Relaxed structures: CsPbBr3

In CsPbBr3, every Br atom was replaced by F, Cl or I. Each began in the structure of CsPbBr3, and the atoms and the lattice relaxed within its symmetry.

CsPbF3 (Pm-3m), unstable to distortion according to a learned potential, relaxed in PBE (GPAW):
{"group": "Pm-3m", "cell": {"a": 4.896}, "sites": [["Cs", "1a", 0, 0, 0], ["F", "3c", 0, 0.5, 0.5], ["Pb", "1b", 0.5, 0.5, 0.5]]}

CsPbI3 (Pm-3m), unstable to distortion according to a learned potential, relaxed in PBE (GPAW):
{"group": "Pm-3m", "cell": {"a": 6.405}, "sites": [["Cs", "1a", 0, 0, 0], ["I", "3c", 0, 0.5, 0.5], ["Pb", "1b", 0.5, 0.5, 0.5]]}

CsPbI3 (Pm-3m), held on the lattice of CsPbBr3, relaxed in PBE (GPAW):
{"group": "Pm-3m", "cell": {"a": 6.007}, "sites": [["Cs", "1a", 0, 0, 0], ["I", "3c", 0, 0.5, 0.5], ["Pb", "1b", 0.5, 0.5, 0.5]]}
